Relaxed structures: HfZr5C4

Films of HfZr5C4 with (100) faces were cut to different thicknesses. Each has the bulk's composition, and bare surfaces. Indices refer to the conventional cell of the ordered crystal (C2/m). The in-plane lattice was held at the bulk's, and all atoms relaxed.

HfZr5C4 (C2/m), relaxed in PBEsol (VASP):
{"group": "C2/m", "cell": {"a": 14.297, "b": 3.302, "c": 6.597, "beta": 103.92}, "sites": [["C", "4i", 0.0016, 0.5, 0.2505], ["C", "4i", 0.1677, 0, 0.0891], ["Hf", "2a", 0, 0, 0], ["Zr", "2c", 0, 0, 0.5], ["Zr", "4i", 0.1623, 0.5, 0.3203], ["Zr", "4i", 0.1651, 0.5, 0.8488]]}

The (100) surface of HfZr5C4 (C2/m), 6.9 Å film, relaxed in r2SCAN (VASP):
10
Lattice="3.3313 0 0 0 6.6665 0 0 0 17.6538" pbc="T T F"
C 1.666 1.738 6.504
Zr 0 0.183 6.615
Zr 0 3.292 6.615
C 0 0.097 8.827
Hf 1.666 1.738 8.827
C 0 3.378 8.827
Zr 1.666 5.071 8.827
Zr 0 0.183 11.039
Zr 0 3.292 11.039
C 1.666 1.738 11.15

The (100) surface of HfZr5C4 (C2/m), 6.9 Å film, relaxed in PBEsol (VASP):
10
Lattice="3.3019 0 0 0 6.597 0 0 0 17.6538" pbc="T T F"
C 1.651 1.72 6.517
Zr 0 0.181 6.629
Zr 0 3.258 6.629
C 0 0.087 8.827
Hf 1.651 1.72 8.827
C 0 3.352 8.827
Zr 1.651 5.018 8.827
Zr 0 0.181 11.025
Zr 0 3.258 11.025
C 1.651 1.72 11.137

The (100) surface of HfZr5C4 (C2/m), 13.9 Å film, relaxed in r2SCAN (VASP):
20
Lattice="3.3313 0 0 0 6.6665 0 0 0 24.5921" pbc="T T F"
C 1.666 1.743 6.49
Zr 0 0.198 6.599
Zr 0 3.298 6.59
C 0 0.106 8.803
Hf 1.666 1.752 8.836
C 0 3.403 8.786
Zr 1.666 5.07 8.769
Zr 0 0.172 11.07
C 1.666 1.726 11.14
Zr 0 3.323 11.112
Zr 1.666 1.89 13.481
C 0 3.487 13.452
Zr 1.666 5.041 13.522
Zr 0 0.143 15.823
C 1.666 1.811 15.806
Hf 0 3.461 15.756
C 1.666 5.108 15.789
Zr 1.666 1.915 18.002
Zr 1.666 5.015 17.993
C 0 3.47 18.102

The (100) surface of HfZr5C4 (C2/m), 13.9 Å film, relaxed in PBEsol (VASP):
20
Lattice="3.3019 0 0 0 6.597 0 0 0 24.5921" pbc="T T F"
C 1.651 1.727 6.516
Zr 0 0.192 6.621
Zr 0 3.271 6.616
C 0 0.1 8.815
Hf 1.651 1.733 8.85
C 0 3.376 8.807
Zr 1.651 5.018 8.775
Zr 0 0.154 11.066
C 1.651 1.703 11.149
Zr 0 3.297 11.118
C 0 3.456 13.444
Zr 1.651 1.862 13.475
Zr 1.651 5.005 13.526
Hf 0 3.426 15.742
Zr 0 0.141 15.817
C 1.651 1.783 15.785
C 1.651 5.059 15.777
Zr 1.651 1.888 17.976
Zr 1.651 4.967 17.971
C 0 3.432 18.076

The (100) surface of HfZr5C4 (C2/m), 20.8 Å film, relaxed in r2SCAN (VASP):
30
Lattice="3.3313 0 0 0 6.6665 0 0 0 31.5305" pbc="T T F"
C 1.666 1.742 6.446
Zr 0 3.299 6.546
Zr 0 0.201 6.554
C 0 3.405 8.742
Zr 1.666 5.069 8.721
C 0 0.108 8.758
Hf 1.666 1.756 8.795
Zr 0 0.176 11.022
C 1.666 1.731 11.105
Zr 0 3.329 11.073
C 0 3.5 13.421
Zr 1.666 1.906 13.452
Zr 1.666 5.043 13.51
Zr 0 0.142 15.765
C 1.666 1.814 15.776
Hf 0 3.476 15.765
C 1.666 5.137 15.755
Zr 1.666 1.908 18.021
C 0 3.451 18.11
Zr 1.666 5.045 18.078
C 1.666 5.22 20.425
Zr 0 0.109 20.509
Zr 0 3.622 20.458
Hf 1.666 5.195 22.736
C 0 0.177 22.772
Zr 1.666 1.882 22.809
C 0 3.546 22.789
Zr 0 0.084 24.976
Zr 0 3.652 24.985
C 1.666 5.209 25.084

The (100) surface of HfZr5C4 (C2/m), 20.8 Å film, relaxed in PBEsol (VASP):
30
Lattice="3.3019 0 0 0 6.597 0 0 0 31.5305" pbc="T T F"
C 1.651 1.73 6.515
Zr 0 0.196 6.621
Zr 0 3.273 6.613
C 0 0.102 8.815
Hf 1.651 1.737 8.849
C 0 3.378 8.801
Zr 1.651 5.02 8.776
Zr 0 0.163 11.066
C 1.651 1.712 11.147
Zr 0 3.301 11.111
C 0 3.463 13.439
Zr 1.651 1.879 13.469
Zr 1.651 5.004 13.523
Zr 0 0.141 15.765
C 1.651 1.791 15.777
Hf 0 3.439 15.765
C 1.651 5.088 15.753
Zr 1.651 1.875 18.008
C 0 3.416 18.091
Zr 1.651 5 18.062
Zr 0 3.577 20.419
C 1.651 5.167 20.384
Zr 0 0.119 20.465
C 0 0.179 22.715
C 0 3.501 22.73
Hf 1.651 5.141 22.681
Zr 1.651 1.859 22.754
Zr 0 0.086 24.909
Zr 0 3.606 24.918
C 1.651 5.149 25.016
